Relaxed structures: AgNCO

In AgNCO, one O atom in 8 was replaced by Si or Ge. All runs used one cell of 32 atoms, in which the atoms and the lattice relaxed.

Si substituting for O in AgNCO (Cmcm), 1 in 8, spin-polarized, relaxed in r2SCAN+D3(BJ) (our DFT code):
32
Lattice="-5.7827 -5.4332 0 -1.9103 5.4146 -5.7867 1.9103 -5.4146 -5.7867" pbc="T T T"
N -1.804 -2.581 -10.127
O -1.982 -1.36 -10.127
Ag 0.007 -0.082 -8.718
O 0.031 -4.086 -7.277
O -3.9 -3.993 -7.283
N -3.865 -2.759 -7.285
C -3.824 -1.583 -7.279
C -1.914 -6.998 -7.188
N 0.006 -2.853 -7.235
C -0.026 -1.677 -7.207
O -1.879 1.328 -7.19
N -1.905 2.562 -7.232
Ag -5.737 -5.499 -5.792
Ag -1.94 -5.386 -5.784
Ag -3.891 -0.027 -5.749
Ag -1.904 5.333 -5.749
C -4.27 -9.204 -4.34
N -4.03 -8.052 -4.34
O -3.843 -6.831 -4.34
C -5.705 -3.937 -4.34
C -1.995 -3.796 -4.34
N -5.72 -2.753 -4.34
N -1.941 -2.621 -4.34
O -1.881 -1.393 -4.34
Si -5.77 -1.02 -4.34
C -3.483 1.68 -4.34
Ag -5.737 -5.499 -2.888
Ag -1.94 -5.386 -2.896
Ag -3.891 -0.027 -2.931
C -0.026 -1.677 -1.473
O -3.9 -3.993 -1.397
N -3.865 -2.759 -1.395

Si substituting for O in AgNCO (Cmcm), 1 in 8, spin-polarized, relaxed in rVV10 (our DFT code):
32
Lattice="-5.8736 -5.483 0 -1.94 5.464 -5.8955 1.94 -5.464 -5.8955" pbc="T T T"
N -1.827 -2.626 -10.317
O -1.995 -1.386 -10.317
Ag -0.003 -0.068 -8.88
O 0.02 -4.103 -7.408
O -3.95 -4.043 -7.406
N -0.006 -2.852 -7.366
N -3.915 -2.793 -7.417
C -3.876 -1.606 -7.42
N -1.946 2.611 -7.373
C -1.936 -7.07 -7.319
C -0.036 -1.666 -7.339
O -1.92 1.361 -7.33
Ag -5.853 -5.534 -5.9
Ag -1.959 -5.457 -5.893
Ag -3.932 -0.044 -5.861
Ag -1.943 5.396 -5.859
C -4.311 -9.279 -4.422
N -4.09 -8.113 -4.422
O -3.924 -6.871 -4.422
C -5.825 -3.964 -4.422
C -2.001 -3.863 -4.422
N -5.826 -2.772 -4.422
N -1.96 -2.677 -4.422
O -1.913 -1.432 -4.422
Si -5.861 -1.01 -4.422
C -3.545 1.672 -4.422
Ag -1.959 -5.457 -2.95
Ag -3.932 -0.044 -2.982
Ag -5.853 -5.534 -2.943
C -0.036 -1.666 -1.504
O -3.95 -4.043 -1.438
N -3.915 -2.793 -1.426

Si substituting for O in AgNCO (Cmcm), 1 in 8, spin-polarized, relaxed in r2SCAN+D3(BJ)-ATM (our DFT code):
32
Lattice="-5.8555 -5.4237 0 -1.9354 5.4063 -5.785 1.9354 -5.4063 -5.785" pbc="T T T"
N -1.825 -2.57 -10.124
O -1.992 -1.348 -10.124
Ag 0.021 -0.081 -8.717
O 0.032 -4.086 -7.277
O -3.948 -3.992 -7.273
N -3.914 -2.759 -7.28
C -3.875 -1.582 -7.278
C -1.94 -6.989 -7.184
N 0.007 -2.853 -7.236
C -0.023 -1.677 -7.209
O -1.904 1.32 -7.186
N -1.928 2.553 -7.226
Ag -5.822 -5.494 -5.79
Ag -1.954 -5.378 -5.781
Ag -3.952 -0.027 -5.746
Ag -1.915 5.325 -5.745
C -4.306 -9.185 -4.339
N -4.076 -8.031 -4.339
O -3.899 -6.809 -4.339
C -5.789 -3.931 -4.339
C -2.009 -3.786 -4.339
N -5.798 -2.748 -4.339
N -1.964 -2.611 -4.339
O -1.915 -1.383 -4.339
Si -5.842 -1.013 -4.339
C -3.54 1.68 -4.339
Ag -5.822 -5.494 -2.888
Ag -1.954 -5.378 -2.896
Ag -3.952 -0.027 -2.931
C -0.023 -1.677 -1.468
O -3.948 -3.992 -1.405
N -3.914 -2.759 -1.397

Si substituting for O in AgNCO (Cmcm), 1 in 8, spin-polarized, relaxed in HSE06+D3 (VASP):
32
Lattice="-6.0935 -5.4437 0 -2.0178 5.4302 -5.8403 2.0178 -5.4302 -5.8403" pbc="T T T"
N -1.887 -2.605 -10.221
O -1.999 -1.375 -10.221
Ag -6.006 -5.499 -8.808
Ag -2.141 -5.472 -8.8
Ag -3.995 0.006 -8.768
O 0.027 -4.058 -7.353
C -4.033 -1.593 -7.352
O -4.095 -3.997 -7.305
N -4.064 -2.763 -7.335
N 0.001 -2.825 -7.323
C -0.026 -1.655 -7.303
N -2.017 2.605 -7.278
C -2.016 -7.023 -7.249
O -1.99 1.372 -7.248
Ag -1.977 -5.424 -5.833
Ag -8.023 -0.068 -5.793
Ag -0.049 -0.08 -5.845
Ag -4.158 -0.042 -5.801
C -4.363 -9.208 -4.38
N -4.229 -8.045 -4.38
O -4.124 -6.813 -4.38
C -6.1 -3.956 -4.38
C -2.025 -3.835 -4.38
N -6.078 -2.78 -4.38
N -2.027 -2.665 -4.38
O -2.026 -1.434 -4.38
Si -6.077 -1.035 -4.38
C -3.764 1.663 -4.38
Ag -0.049 -0.08 -2.916
O -4.095 -3.997 -1.455
C -0.026 -1.655 -1.458
N -4.064 -2.763 -1.426

Ge substituting for O in AgNCO (Cmcm), 1 in 8, relaxed in r2SCAN+D3(BJ) (our DFT code):
32
Lattice="-4.9251 -5.4914 0 -1.7115 5.5767 -6.3087 1.7115 -5.5767 -6.3087" pbc="T T T"
C -5.12 -4.097 -11.04
N -1.325 -2.936 -11.04
O -1.07 -1.728 -11.04
Ag -3.151 0.046 -9.606
Ag -4.868 -5.426 -9.15
Ag -1.842 -5.412 -9.231
C -3.229 -1.417 -8.1
O 0.078 -4.011 -7.984
N -1.69 2.788 -7.99
N -3.249 -2.577 -7.901
N 0.022 -2.789 -7.782
O -1.634 1.566 -7.787
C -1.518 -6.994 -7.672
O -3.263 -3.783 -7.652
C -0.033 -1.627 -7.621
Ag -3.554 0.165 -6.541
Ag -1.439 -5.53 -6.166
Ag -0.038 -0.131 -6.133
N -3.302 -8.493 -4.732
O -3.206 -7.263 -4.732
C -4.955 -4.014 -4.732
C -1.649 -3.976 -4.732
N -4.962 -2.849 -4.732
N -1.867 -2.821 -4.732
O -2.118 -1.621 -4.732
Ge -5.122 -0.865 -4.732
C -3.246 1.477 -4.732
Ag -0.038 -0.131 -3.33
O -3.263 -3.783 -1.811
C -0.033 -1.627 -1.842
N -3.249 -2.577 -1.562
Ag -4.868 -5.426 -0.313

Ge substituting for O in AgNCO (Cmcm), 1 in 8, relaxed in rVV10 (our DFT code):
32
Lattice="-4.9388 -5.5473 0 -1.7545 5.6678 -6.4537 1.7545 -5.6678 -6.4537" pbc="T T T"
C -5.075 -4.139 -11.294
N -1.313 -3.001 -11.294
O -1.032 -1.781 -11.294
Ag -3.185 0.05 -9.825
Ag -1.816 -5.464 -9.443
Ag -4.894 -5.442 -9.353
C -3.264 -1.389 -8.273
O 0.107 -4.032 -8.184
N -1.723 2.872 -8.156
N -3.26 -2.561 -8.077
N 0.031 -2.796 -7.978
C -1.509 -7.057 -7.861
O -1.647 1.636 -7.95
O -3.25 -3.781 -7.827
C -0.038 -1.624 -7.82
Ag -3.571 0.204 -6.691
Ag -1.43 -5.618 -6.31
Ag -0.063 -0.175 -6.27
N -3.266 -8.613 -4.84
O -3.215 -7.362 -4.84
C -4.982 -4.113 -4.84
C -1.615 -4.067 -4.84
N -4.977 -2.939 -4.84
N -1.872 -2.909 -4.84
O -2.159 -1.702 -4.84
Ge -5.187 -0.87 -4.84
C -3.309 1.498 -4.84
Ag -0.063 -0.175 -3.41
O -3.25 -3.781 -1.853
C -0.038 -1.624 -1.861
N -3.26 -2.561 -1.603
Ag -4.894 -5.442 -0.328

Ge substituting for O in AgNCO (Cmcm), 1 in 8, relaxed in r2SCAN+D3(BJ)-ATM (our DFT code):
32
Lattice="-4.9583 -5.4845 0 -1.73 5.5759 -6.3159 1.73 -5.5759 -6.3159" pbc="T T T"
C -5.152 -4.088 -11.053
N -1.321 -2.939 -11.053
O -1.063 -1.732 -11.053
Ag -3.174 0.051 -9.616
Ag -4.897 -5.419 -9.164
Ag -1.858 -5.411 -9.24
C -3.255 -1.416 -8.111
O 0.082 -4.008 -7.99
N -1.708 2.79 -7.999
N -3.272 -2.575 -7.91
N 0.023 -2.786 -7.791
O -1.648 1.568 -7.8
C -1.525 -6.992 -7.678
O -3.284 -3.781 -7.662
C -0.036 -1.624 -7.632
Ag -3.588 0.165 -6.55
Ag -1.444 -5.525 -6.174
Ag -0.044 -0.129 -6.141
N -3.324 -8.483 -4.737
O -3.236 -7.252 -4.737
C -4.991 -4.007 -4.737
C -1.653 -3.973 -4.737
N -4.996 -2.841 -4.737
N -1.878 -2.818 -4.737
O -2.133 -1.62 -4.737
Ge -5.16 -0.856 -4.737
C -3.267 1.474 -4.737
Ag -0.044 -0.129 -3.332
O -3.284 -3.781 -1.812
C -0.036 -1.624 -1.842
N -3.272 -2.575 -1.564
Ag -4.897 -5.419 -0.309
